Crystal record: Fe3NiAu4 (P2/m)

This crystal was built from Fe3Ni5 (P2/m; itself made from Ni by substitution) by replacing 80% of the Ni by Au in an ordered pattern.

We optimised the atoms and lattice with plane-wave LDA in VASP, keeping the symmetry. For comparison we relaxed it with the machine-learned potential PET-OMat-S.

Computing times, on virtual CPUs of a shared server
Method | k-points | One run
LDA (VASP) | 9×16×5 | 2.8 min on 12 CPUs
PET-OMat-S | n/a | under 1 s on 1 CPU
One run is the wall time to compute the 8-atom cell from scratch, at fixed geometry with those k-points, plus any analysis of its bands, orbitals and charges, which differs between methods.

A machine-learned potential finds that this structure, once disturbed, distorts and gains at least 10 meV per atom. The density of states is a broadened average over interpolated bands, and can be 20% or more from the value at the Fermi level itself. The spins were started parallel, and another order may lie lower.

Property | Method and value
Formation energy (eV/atom) | LDA gives 0.205, PET-OMat-S gives 0.149
Spin moment per atom (μB) | LDA gives 1.05
Volume per atom (Å³) | LDA gives 13.85, PET-OMat-S gives 14.95
Bulk modulus (GPa) | PET-OMat-S gives 140
Density of states within 0.4 eV of E_F (states/eV per atom) | LDA gives 0.95

It has no band gap in LDA.

At 0 K, PET-OMat-S finds it unstable, with imaginary vibration at the zone centre (down to 25i cm⁻¹). In LDA it is unstable against its elements.

data_Fe3NiAu4
_symmetry_space_group_name_H-M 'P2/m'
_symmetry_Int_Tables_number 10
_cell_length_a 4.58
_cell_length_b 2.795
_cell_length_c 8.925
_cell_angle_alpha 90
_cell_angle_beta 104.23
_cell_angle_gamma 90
loop_
_atom_site_label
_atom_site_fract_x
_atom_site_fract_y
_atom_site_fract_z
Fe1 0 0 0.5
Fe2 0.2433 0.5 0.734
Au1 0.2233 0 0.2395
Au2 0.5 0 0
Ni1 0 0.5 0
Au3 0.5 0.5 0.5